Relaxed structures: Ag3AsS4

One point defect at a time was put into Ag3AsS4: As-on-S antisite; Ag interstitial. The perfect cell has 32 atoms. Its lattice was held, and the atoms relaxed.

Ag3AsS4 (P-43m), relaxed in r2SCAN (VASP):
{"group": "P-43m", "cell": {"a": 5.665}, "sites": [["Ag", "3c", 0, 0.5, 0.5], ["As", "1a", 0, 0, 0], ["S", "4e", 0.2249, 0.2249, 0.7751]]}

Ag3AsS4 (P-43m), relaxed in PBE (VASP):
{"group": "P-43m", "cell": {"a": 5.715}, "sites": [["Ag", "3c", 0, 0.5, 0.5], ["As", "1a", 0, 0, 0], ["S", "4e", 0.2276, 0.2276, 0.7724]]}

A neutral As-on-S antisite in Ag3AsS4 (P-43m), 32-atom cell, relaxed in r2SCAN (VASP):
{"group": "R3m", "cell": {"a": 16.023, "c": 9.812}, "sites": [["Ag", "9b", 0.0859, 0.1719, 0.6684], ["Ag", "9b", 0.164, 0.082, 0.336], ["Ag", "18c", 0.0861, 0.4182, 0.6679], ["As", "3a", 0, 0, 0.751], ["As", "3a", 0, 0, 0.9935], ["As", "9b", 0.167, 0.334, 0.331], ["S", "9b", 0.0928, 0.1856, 0.4102], ["S", "9b", 0.1489, 0.0745, 0.0792], ["S", "9b", 0.1674, 0.3348, 0.1065], ["S", "18c", 0.09, 0.4067, 0.409]]}

A neutral As-on-S antisite in Ag3AsS4 (P-43m), 32-atom cell, relaxed in PBE (VASP):
{"group": "R3m", "cell": {"a": 16.165, "c": 9.899}, "sites": [["Ag", "9b", 0.0859, 0.1718, 0.6661], ["Ag", "9b", 0.165, 0.0825, 0.3343], ["Ag", "18c", 0.0844, 0.4164, 0.6696], ["As", "3a", 0, 0, 0.7497], ["As", "3a", 0, 0, 0.9967], ["As", "9b", 0.1671, 0.3342, 0.3308], ["S", "9b", 0.0918, 0.1836, 0.4096], ["S", "9b", 0.1513, 0.0756, 0.0788], ["S", "9b", 0.1673, 0.3346, 0.1034], ["S", "18c", 0.0904, 0.4092, 0.4112]]}

A neutral Ag interstitial in Ag3AsS4 (P-43m), 32-atom cell, relaxed in r2SCAN (VASP):
{"group": "I222", "cell": {"a": 11.33, "b": 11.33, "c": 11.33}, "sites": [["Ag", "2b", 0, 0.5, 0.5], ["Ag", "2c", 0, 0, 0.5], ["Ag", "2d", 0, 0.5, 0], ["Ag", "4e", 0.1219, 0, 0], ["Ag", "8k", 0.0193, 0.2621, 0.2691], ["Ag", "8k", 0.2429, 0.2287, 0.9966], ["As", "8k", 0.246, 0.4996, 0.7669], ["S", "8k", 0.1326, 0.1208, 0.8318], ["S", "8k", 0.1348, 0.3818, 0.1259], ["S", "8k", 0.1376, 0.391, 0.6403], ["S", "8k", 0.1425, 0.1176, 0.3787]]}

A neutral Ag interstitial in Ag3AsS4 (P-43m), 32-atom cell, relaxed in PBE (VASP):
{"group": "I222", "cell": {"a": 11.43, "b": 11.43, "c": 11.43}, "sites": [["Ag", "2b", 0, 0.5, 0.5], ["Ag", "2c", 0, 0, 0.5], ["Ag", "2d", 0, 0.5, 0], ["Ag", "4e", 0.1226, 0, 0], ["Ag", "8k", 0.0197, 0.2582, 0.2627], ["Ag", "8k", 0.2479, 0.2306, 0.9985], ["As", "8k", 0.2441, 0.4989, 0.7653], ["S", "8k", 0.1325, 0.3878, 0.6406], ["S", "8k", 0.1349, 0.3816, 0.124], ["S", "8k", 0.1366, 0.1228, 0.8355], ["S", "8k", 0.1403, 0.1173, 0.3773]]}
